Relaxed structures: BaSrHf2O6

In BaSrHf2O6, every Ba atom was replaced by Ca, Sn or Pb. Each began in the structure of BaSrHf2O6, and the atoms and the lattice relaxed within its symmetry.

BaSrHf2O6 (Amm2), unstable to distortion according to a learned potential, relaxed in PBE:
{"group": "Amm2", "cell": {"a": 8.356, "b": 5.909, "c": 5.909}, "sites": [["Ba", "2b", 0.5, 0, 0.9966], ["Hf", "4c", 0.2468, 0, 0.4965], ["O", "2a", 0, 0, 0.4933], ["O", "2b", 0.5, 0, 0.4954], ["O", "8f", 0.2439, 0.2495, 0.2451], ["Sr", "2a", 0, 0, 0.0009]]}

CaSrHf2O6 (Amm2), unstable to distortion according to a learned potential, relaxed in PBE (doubtful):
{"group": "Amm2", "cell": {"a": 8.242, "b": 5.811, "c": 5.961}, "sites": [["Ca", "2b", 0.5, 0, 0.0794], ["Hf", "4c", 0.2513, 0, 0.5026], ["O", "2a", 0, 0, 0.4772], ["O", "2b", 0.5, 0, 0.4666], ["O", "8f", 0.253, 0.2356, 0.2238], ["Sr", "2a", 0, 0, 0.036]]}

PbSrHf2O6 (Amm2), held on the lattice of BaSrHf2O6, relaxed in PBE:
{"group": "Amm2", "cell": {"a": 8.356, "b": 5.909, "c": 5.909}, "sites": [["Hf", "4c", 0.2472, 0, 0.503], ["O", "2a", 0, 0, 0.4831], ["O", "2b", 0.5, 0, 0.4666], ["O", "8f", 0.2427, 0.2385, 0.2283], ["Pb", "2b", 0.5, 0, 0.0633], ["Sr", "2a", 0, 0, 0.0275]]}
